Relaxed structures: CsKNa2Te2

Biaxial strain was applied to CsKNa2Te2 in the (110) plane. Positive strain is tensile. The atoms and the rest of the lattice relaxed, so that the only stress is the imposed one.

CsKNa2Te2 (P4mm), relaxed in mBEEF (VASP):
{"group": "P4mm", "cell": {"a": 5.184, "c": 8.524}, "sites": [["Cs", "1a", 0, 0, 0.0025], ["K", "1b", 0.5, 0.5, 0.3175], ["Na", "2c", 0, 0.5, 0.6514], ["Te", "1a", 0, 0, 0.4441], ["Te", "1b", 0.5, 0.5, 0.8579]]}

CsKNa2Te2 (P4mm), -1.2% biaxial strain in the (110) plane, relaxed in HSE06 (our DFT code):
{"group": "Cmm2", "cell": {"a": 7.274, "b": 7.428, "c": 8.374}, "sites": [["Cs", "2a", 0, 0, 0.9997], ["K", "2b", 0, 0.5, 0.3119], ["Na", "4c", 0.25, 0.25, 0.6531], ["Te", "2a", 0, 0, 0.4431], ["Te", "2b", 0, 0.5, 0.8637]]}

CsKNa2Te2 (P4mm), -1.2% biaxial strain in the (110) plane, relaxed in PBEsol (our DFT code):
{"group": "Cmm2", "cell": {"a": 7.176, "b": 7.327, "c": 8.3}, "sites": [["Cs", "2a", 0, 0, 0.0002], ["K", "2b", 0, 0.5, 0.3101], ["Na", "4c", 0.25, 0.25, 0.6534], ["Te", "2a", 0, 0, 0.4403], ["Te", "2b", 0, 0.5, 0.8674]]}

CsKNa2Te2 (P4mm), -1.2% biaxial strain in the (110) plane, relaxed in r2SCAN (our DFT code):
{"group": "Cmm2", "cell": {"a": 7.281, "b": 7.432, "c": 8.347}, "sites": [["Cs", "2a", 0, 0, 0.9993], ["K", "2b", 0, 0.5, 0.3117], ["Na", "4c", 0.25, 0.25, 0.6532], ["Te", "2a", 0, 0, 0.4441], ["Te", "2b", 0, 0.5, 0.8632]]}

CsKNa2Te2 (P4mm), -1.2% biaxial strain in the (110) plane, relaxed in mBEEF (VASP):
{"group": "Cmm2", "cell": {"a": 7.227, "b": 7.365, "c": 8.479}, "sites": [["Cs", "2a", 0, 0, 0.0014], ["K", "2b", 0, 0.5, 0.3123], ["Na", "4c", 0.25, 0.25, 0.6543], ["Te", "2a", 0, 0, 0.4432], ["Te", "2b", 0, 0.5, 0.859]]}

CsKNa2Te2 (P4mm), +1.2% biaxial strain in the (110) plane, relaxed in HSE06 (our DFT code):
{"group": "Cmm2", "cell": {"a": 7.301, "b": 7.451, "c": 8.578}, "sites": [["Cs", "2a", 0, 0, 0.9986], ["K", "2b", 0, 0.5, 0.6857], ["Na", "4c", 0.25, 0.25, 0.3473], ["Te", "2a", 0, 0, 0.5575], ["Te", "2b", 0, 0.5, 0.1389]]}

CsKNa2Te2 (P4mm), +1.2% biaxial strain in the (110) plane, relaxed in PBEsol (our DFT code):
{"group": "Cmm2", "cell": {"a": 7.204, "b": 7.35, "c": 8.502}, "sites": [["Cs", "2a", 0, 0, 0.9979], ["K", "2b", 0, 0.5, 0.6887], ["Na", "4c", 0.25, 0.25, 0.3469], ["Te", "2a", 0, 0, 0.5602], ["Te", "2b", 0, 0.5, 0.1347]]}

CsKNa2Te2 (P4mm), +1.2% biaxial strain in the (110) plane, relaxed in r2SCAN (our DFT code):
{"group": "Cmm2", "cell": {"a": 7.311, "b": 7.458, "c": 8.55}, "sites": [["Cs", "2a", 0, 0, 0.9988], ["K", "2b", 0, 0.5, 0.6866], ["Na", "4c", 0.25, 0.25, 0.3472], ["Te", "2a", 0, 0, 0.5564], ["Te", "2b", 0, 0.5, 0.1392]]}

CsKNa2Te2 (P4mm), +1.2% biaxial strain in the (110) plane, relaxed in mBEEF (VASP):
{"group": "Cmm2", "cell": {"a": 7.26, "b": 7.402, "c": 8.685}, "sites": [["Cs", "2a", 0, 0, 0.9962], ["K", "2b", 0, 0.5, 0.6793], ["Na", "4c", 0.25, 0.25, 0.3488], ["Te", "2a", 0, 0, 0.557], ["Te", "2b", 0, 0.5, 0.1452]]}

CsKNa2Te2 (P4mm), +2.4% biaxial strain in the (110) plane, relaxed in HSE06 (our DFT code):
{"group": "Cmm2", "cell": {"a": 7.244, "b": 7.539, "c": 8.68}, "sites": [["Cs", "2a", 0, 0, 0.9979], ["K", "2b", 0, 0.5, 0.6832], ["Na", "4c", 0.25, 0.25, 0.3476], ["Te", "2a", 0, 0, 0.5578], ["Te", "2b", 0, 0.5, 0.1413]]}

CsKNa2Te2 (P4mm), +2.4% biaxial strain in the (110) plane, relaxed in PBEsol (our DFT code):
{"group": "Cmm2", "cell": {"a": 7.147, "b": 7.438, "c": 8.602}, "sites": [["Cs", "2a", 0, 0, 0.997], ["K", "2b", 0, 0.5, 0.6872], ["Na", "4c", 0.25, 0.25, 0.3472], ["Te", "2a", 0, 0, 0.5603], ["Te", "2b", 0, 0.5, 0.1365]]}

CsKNa2Te2 (P4mm), +2.4% biaxial strain in the (110) plane, relaxed in r2SCAN (our DFT code):
{"group": "Cmm2", "cell": {"a": 7.256, "b": 7.547, "c": 8.652}, "sites": [["Cs", "2a", 0, 0, 0.998], ["K", "2b", 0, 0.5, 0.6847], ["Na", "4c", 0.25, 0.25, 0.3474], ["Te", "2a", 0, 0, 0.5566], ["Te", "2b", 0, 0.5, 0.1412]]}

CsKNa2Te2 (P4mm), +2.4% biaxial strain in the (110) plane, other dimensions held, relaxed in HSE06 (our DFT code):
{"group": "Cmm2", "cell": {"a": 7.363, "b": 7.539, "c": 8.68}, "sites": [["Cs", "2a", 0, 0, 0.9994], ["K", "2b", 0, 0.5, 0.682], ["Na", "4c", 0.25, 0.25, 0.3475], ["Te", "2a", 0, 0, 0.5568], ["Te", "2b", 0, 0.5, 0.1421]]}

CsKNa2Te2 (P4mm), +2.4% biaxial strain in the (110) plane, other dimensions held, relaxed in PBEsol (our DFT code):
{"group": "Cmm2", "cell": {"a": 7.263, "b": 7.438, "c": 8.602}, "sites": [["Cs", "2a", 0, 0, 0.9984], ["K", "2b", 0, 0.5, 0.6863], ["Na", "4c", 0.25, 0.25, 0.3471], ["Te", "2a", 0, 0, 0.5593], ["Te", "2b", 0, 0.5, 0.1371]]}

CsKNa2Te2 (P4mm), +2.4% biaxial strain in the (110) plane, other dimensions held, relaxed in r2SCAN (our DFT code):
{"group": "Cmm2", "cell": {"a": 7.37, "b": 7.547, "c": 8.652}, "sites": [["Cs", "2a", 0, 0, 0.9994], ["K", "2b", 0, 0.5, 0.6834], ["Na", "4c", 0.25, 0.25, 0.3474], ["Te", "2a", 0, 0, 0.5556], ["Te", "2b", 0, 0.5, 0.142]]}

CsKNa2Te2 (P4mm), +2.4% biaxial strain in the (110) plane, other dimensions held, relaxed in mBEEF (VASP):
{"group": "Cmm2", "cell": {"a": 7.315, "b": 7.49, "c": 8.788}, "sites": [["Cs", "2a", 0, 0, 0.9977], ["K", "2b", 0, 0.5, 0.6733], ["Na", "4c", 0.25, 0.25, 0.3489], ["Te", "2a", 0, 0, 0.5565], ["Te", "2b", 0, 0.5, 0.1499]]}
